Relaxed structures: RuPt9Pd2

In RuPt9Pd2, one Pt atom in 18 (site 1 of 4) was replaced by Al, Cu or Au. All runs used one cell of 24 atoms, in which the atoms and the lattice relaxed.

RuPt9Pd2 (P4/mmm), relaxed in r2SCAN:
{"group": "P4/mmm", "cell": {"a": 3.911, "c": 11.805}, "sites": [["Pd", "2g", 0, 0, 0.3303], ["Pt", "1c", 0.5, 0.5, 0], ["Pt", "2e", 0, 0.5, 0.5], ["Pt", "2h", 0.5, 0.5, 0.3326], ["Pt", "4i", 0, 0.5, 0.1623], ["Ru", "1a", 0, 0, 0]]}

RuPt9Pd2 (P4/mmm), relaxed in PBEsol:
{"group": "P4/mmm", "cell": {"a": 3.889, "c": 11.727}, "sites": [["Pd", "2g", 0, 0, 0.3307], ["Pt", "1c", 0.5, 0.5, 0], ["Pt", "2e", 0, 0.5, 0.5], ["Pt", "2h", 0.5, 0.5, 0.3328], ["Pt", "4i", 0, 0.5, 0.1626], ["Ru", "1a", 0, 0, 0]]}

RuPt9Pd2 (P4/mmm), relaxed in r2SCAN+D3(BJ)+SOC:
{"group": "P4/mmm", "cell": {"a": 3.894, "c": 11.737}, "sites": [["Pd", "2g", 0, 0, 0.3308], ["Pt", "1c", 0.5, 0.5, 0], ["Pt", "2e", 0, 0.5, 0.5], ["Pt", "2h", 0.5, 0.5, 0.3328], ["Pt", "4i", 0, 0.5, 0.1628], ["Ru", "1a", 0, 0, 0]]}

Al substituting for Pt (site 1 of 4) in RuPt9Pd2 (P4/mmm), 1 in 18, relaxed in r2SCAN:
{"group": "I4/mmm", "cell": {"a": 5.504, "c": 23.715}, "sites": [["Al", "2b", 0, 0, 0.5], ["Pd", "8g", 0, 0.5, 0.1641], ["Pt", "2a", 0, 0, 0], ["Pt", "4e", 0, 0, 0.1679], ["Pt", "4e", 0, 0, 0.334], ["Pt", "8f", 0.25, 0.25, 0.25], ["Pt", "16m", 0.2478, 0.2478, 0.4203], ["Ru", "4c", 0, 0.5, 0]]}

Al substituting for Pt (site 1 of 4) in RuPt9Pd2 (P4/mmm), 1 in 18, relaxed in PBEsol:
{"group": "I4/mmm", "cell": {"a": 5.476, "c": 23.542}, "sites": [["Al", "2b", 0, 0, 0.5], ["Pd", "8g", 0, 0.5, 0.1646], ["Pt", "2a", 0, 0, 0], ["Pt", "4e", 0, 0, 0.1677], ["Pt", "4e", 0, 0, 0.334], ["Pt", "8f", 0.25, 0.25, 0.25], ["Pt", "16m", 0.2482, 0.2482, 0.4199], ["Ru", "4c", 0, 0.5, 0]]}

Cu substituting for Pt (site 1 of 4) in RuPt9Pd2 (P4/mmm), 1 in 18, relaxed in r2SCAN:
{"group": "I4/mmm", "cell": {"a": 5.5, "c": 23.668}, "sites": [["Cu", "2b", 0, 0, 0.5], ["Pd", "8g", 0, 0.5, 0.1644], ["Pt", "2a", 0, 0, 0], ["Pt", "4e", 0, 0, 0.1673], ["Pt", "4e", 0, 0, 0.3345], ["Pt", "8f", 0.25, 0.25, 0.25], ["Pt", "16m", 0.2477, 0.2477, 0.4202], ["Ru", "4c", 0, 0.5, 0]]}

Cu substituting for Pt (site 1 of 4) in RuPt9Pd2 (P4/mmm), 1 in 18, relaxed in PBEsol:
{"group": "I4/mmm", "cell": {"a": 5.472, "c": 23.485}, "sites": [["Cu", "2b", 0, 0, 0.5], ["Pd", "8g", 0, 0.5, 0.1647], ["Pt", "2a", 0, 0, 0], ["Pt", "4e", 0, 0, 0.167], ["Pt", "4e", 0, 0, 0.3344], ["Pt", "8f", 0.25, 0.25, 0.25], ["Pt", "16m", 0.2478, 0.2478, 0.42], ["Ru", "4c", 0, 0.5, 0]]}

Au substituting for Pt (site 1 of 4) in RuPt9Pd2 (P4/mmm), 1 in 18, relaxed in r2SCAN:
{"group": "I4/mmm", "cell": {"a": 5.531, "c": 23.73}, "sites": [["Au", "2b", 0, 0, 0.5], ["Pd", "8g", 0, 0.5, 0.1655], ["Pt", "2a", 0, 0, 0], ["Pt", "4e", 0, 0, 0.1682], ["Pt", "4e", 0, 0, 0.3337], ["Pt", "8f", 0.25, 0.25, 0.25], ["Pt", "16m", 0.2484, 0.2484, 0.082], ["Ru", "4c", 0, 0.5, 0]]}

Au substituting for Pt (site 1 of 4) in RuPt9Pd2 (P4/mmm), 1 in 18, relaxed in PBEsol:
{"group": "I4/mmm", "cell": {"a": 5.501, "c": 23.56}, "sites": [["Au", "2b", 0, 0, 0.5], ["Pd", "8g", 0, 0.5, 0.1657], ["Pt", "2a", 0, 0, 0], ["Pt", "4e", 0, 0, 0.1679], ["Pt", "4e", 0, 0, 0.3336], ["Pt", "8f", 0.25, 0.25, 0.25], ["Pt", "16m", 0.2485, 0.2485, 0.0822], ["Ru", "4c", 0, 0.5, 0]]}

Au substituting for Pt (site 1 of 4) in RuPt9Pd2 (P4/mmm), 1 in 18, relaxed in r2SCAN+D3(BJ)+SOC:
{"group": "I4/mmm", "cell": {"a": 5.509, "c": 23.573}, "sites": [["Au", "2b", 0, 0, 0.5], ["Pd", "8g", 0, 0.5, 0.1657], ["Pt", "2a", 0, 0, 0], ["Pt", "4e", 0, 0, 0.168], ["Pt", "4e", 0, 0, 0.3337], ["Pt", "8f", 0.25, 0.25, 0.25], ["Pt", "16m", 0.2485, 0.2485, 0.0822], ["Ru", "4c", 0, 0.5, 0]]}
